Hexagonal AgCuMn2O4 from first principles

This crystal was built from AgCuFe2O4 (P-6m2) by replacing Fe by Mn.

How was it computed?
PBEsol: plane-wave DFT (our DFT code), gave the structure
HSE06: hybrid DFT (our DFT code), relaxed for itself
PET-OMat-S: machine-learned potential, relaxed for itself
SCAN+rVV10: meta-GGA DFT (VASP), at the PBEsol geometry

Computing times, on virtual CPUs of a shared Intel Xeon server
Method | k-points | One run
PBEsol (our DFT code) | 15×15×3 | 1.8 min on 1 CPU
SCAN+rVV10 (VASP) | 15×15×3 | not given
r2SCAN (our DFT code) | 15×15×3 | 2 min on 1 CPU
HSE06 (our DFT code) | 14×14×3 | 62 s on 16 CPUs
HSE03 (our DFT code) | 14×14×3 | 66 s on 16 CPUs
PET-OMat-S | n/a | 1.1 s on 1 CPU
PBEsol+DMFT (w2dynamics) | 20×20×4 | not given
One run is the wall time to compute the 8-atom cell from scratch, at fixed geometry with those k-points, plus any analysis of its bands, orbitals and charges, which differs between methods. DMFT's k-points and times are for primitive cells, which can have fewer atoms, and one run covers its bands and all the iterations of its loop.

A machine-learned potential finds that this structure, once disturbed, distorts and gains at least 36 meV per atom. The formation energy's elemental references include antiferromagnetic fcc Mn. HSE06 tends to make a metal's bands too wide and its moments too large, so a GGA is often nearer to measurement. SCAN+rVV10 is the meta-GGA SCAN with nonlocal correlation for dispersion forces. The density of states is a broadened average over interpolated bands, and can be 20% or more from the value at the Fermi level itself. Bulk AgCuMn2O4 was computed with parallel spins. At its relaxed geometry under PBEsol, the lower of two antiparallel starts ends about 20 meV per magnetic atom lower, so the moment, gap and stability given are not the ground state's.

Where are the atoms?
The crystal is hexagonal, P-6m2 (No. 187), with a = 3.021 Å, c = 11.770 Å. Its sites are O 2i (2/3, 1/3, 0.1776), 2g (0, 0, 0.3455); Mn 2h (1/3, 2/3, 0.2607); Cu 1b (0, 0, 1/2); Ag 1e (2/3, 1/3, 0).

What is known of its stability?
At 0 K, PBEsol finds it unstable against strain.

What does the calculation predict?
Property | PBEsol | HSE06 | PET-OMat-S | SCAN+rVV10
Formation energy (eV/atom) | −1.132 | −1.200 | n/a | n/a
Spin moment per atom (μB) | 1.00 | 1.00 | n/a | 1.00
Volume per atom (Å³) | 11.63 | 12.09 | 12.57 | n/a
Density of states at E_F (states/eV per atom) | 0.48 | 0.18 | n/a | 0.41
Highest phonon at Γ (cm⁻¹) | 645 | n/a | 613 | n/a

It has no band gap in PBEsol, and the states at the Fermi level are mainly Mn d and O p. It has none in HSE06 or HSE03 either. Dynamical mean-field theory (PBEsol+DMFT in w2dynamics; U = 6.8 eV and J = 0.76 eV on Mn d; a static U of 8 eV on O p) describes the paramagnet at 600 K. Such results depend on U and J, and a gap is typically 0.6 eV off. The paramagnet is an insulator, whose states are 59% Mn d just below the gap and 70% just above. It has a gap of about 0.4 eV and unscreened d moments of up to 3.9 μB.